InSnBi (P3m1)

The starting structure is a calculated one from the Alexandria database (agm001264238).

Our DFT code relaxed the cell in r2SCAN, with our DFT code's soft PAW datasets, plane waves to 500 eV, Gaussian smearing of 0.1 eV. That geometry also served for the hybrid HSE06 (our DFT code). A copy was also relaxed with PBEsol (our DFT code) and the machine-learned potential SevenNet-l3i5.

Computing times, on virtual CPUs of a shared Intel Xeon server
Method | k-points | One run
r2SCAN (our DFT code) | 14×14×5 | 83 s on 1 CPU
r2SCAN (VASP) | 14×14×5 | not given
PBEsol (our DFT code) | 14×14×5 | 52 s on 1 CPU
r2SCAN+SOC (our DFT code) | 14×14×5 | 6.3 min on 2 CPUs
TM (VASP) | 14×14×5 | not given
HSE06 (our DFT code) | 13×13×5 | 67 s on 6 CPUs
HSE12s (our DFT code) | 13×13×5 | 80 s on 6 CPUs
SevenNet-l3i5 | n/a | under 1 s on 1 CPU
One run is the wall time to compute the 3-atom cell from scratch, at fixed geometry with those k-points, plus any analysis of its bands, orbitals and charges, which differs between methods.

The Fermi velocity is from interpolated bands, which at times puts it 10 to 20% too low. HSE06 tends to make a metal's bands too wide and its moments too large, so a GGA is often nearer to measurement. The density of states is a broadened average over interpolated bands, and can be 20% or more from the value at the Fermi level itself.

Trigonal, P3m1 (No. 156), with a = 3.458 Å, c = 8.309 Å
In 1a (0, 0, 0.999)
Sn 1b (1/3, 2/3, 0.317)
Bi 1c (2/3, 1/3, 0.661)

Formation energy (eV/atom): r2SCAN gives 0.170, PBEsol gives 0.035, SevenNet-l3i5 gives 0.052
Volume per atom (Å³): r2SCAN gives 28.69, PBEsol gives 27.76, SevenNet-l3i5 gives 29.41
Bulk modulus (GPa): PBEsol gives 51
Density of states at E_F (states/eV per atom): r2SCAN gives 0.52, HSE06 gives 0.46, PBEsol gives 0.53
Highest phonon at Γ (cm⁻¹): PBEsol gives 99, SevenNet-l3i5 gives 77
Mean Fermi velocity (10⁵ m/s): r2SCAN gives 11.2, HSE06 gives 12.3, PBEsol gives 10.9

It has no band gap in r2SCAN, and the states at the Fermi level are mainly Bi p and Sn p. It has none in HSE06 or HSE12s either.

At 0 K, PBEsol finds no imaginary vibration at the zone centre, though SevenNet-l3i5 finds a vibration that is very soft or unstable. In r2SCAN it is unstable against its elements.